Trigonal La4PTe3 from first principles

This crystal was built from La4AsTe3 (Cmmm) by replacing As by P, then relaxing it anew from a structure of space group R-3m.

Our DFT code relaxed the cell in r2SCAN, with our DFT code's soft PAW datasets, plane waves to 500 eV, Gaussian smearing of 0.1 eV. That geometry also served for the hybrid HSE06 (our DFT code). A copy was also relaxed with PBEsol (our DFT code) and the machine-learned potential PET-OMat-S.

Computing times, on virtual CPUs of a shared AMD EPYC server
Method | k-points | One run
r2SCAN (our DFT code) | 10×10×10 | 4 min on 1 CPU
r2SCAN (VASP) | 10×10×10 | not given
PBEsol (our DFT code) | 10×10×10 | 2.3 min on 1 CPU
revTPSS (VASP) | 10×10×10 | not given
HSE06 (our DFT code) | 8×8×8 | 1.9 min on 16 CPUs
HSE12s (our DFT code) | 8×8×8 | 2.3 min on 16 CPUs
PET-OMat-S | n/a | under 1 s on 1 CPU
One run is the wall time to compute the 8-atom cell from scratch, at fixed geometry with those k-points, plus any analysis of its bands, orbitals and charges, which differs between methods.

The formation energy's elemental references include orthorhombic P. HSE06 tends to make a metal's bands too wide and its moments too large, so a GGA is often nearer to measurement. The density of states is a broadened average over interpolated bands, and can be 20% or more from the value at the Fermi level itself.

Property | r2SCAN | HSE06 | PBEsol | PET-OMat-S
Formation energy (eV/atom) | −1.872 | n/a | −1.630 | −1.633
Volume per atom (Å³) | 32.53 | n/a | 31.02 | 32.32
Bulk modulus (GPa) | n/a | n/a | n/a | 57
Density of states at E_F (states/eV per atom) | 0.51 | 0.43 | 0.51 | n/a

It has no band gap in r2SCAN, and the states at the Fermi level are mainly La d. It has none in HSE06 or HSE12s either. MN15-L in the program VASP has no result, as it failed a test of convergence.

At 0 K, PET-OMat-S finds no imaginary vibration in a supercell of 32 atoms. In r2SCAN another structure, of space group Cmmm, lies 4 meV/atom lower.

The crystal is trigonal (R-3m). Its primitive cell in POSCAR format:
La4PTe3
1.0
4.4574 0 0
-2.2287 -3.8602 0
0 2.5735 -15.1236
P Te La
1 3 4
Direct
0 0 0
0.5 0 0.5
0.7472 0.4944 0.2416
0.2528 0.5056 0.7584
0.8756 0.7512 0.6268
0.1244 0.2488 0.3732
0.6322 0.2644 0.8966
0.3678 0.7356 0.1034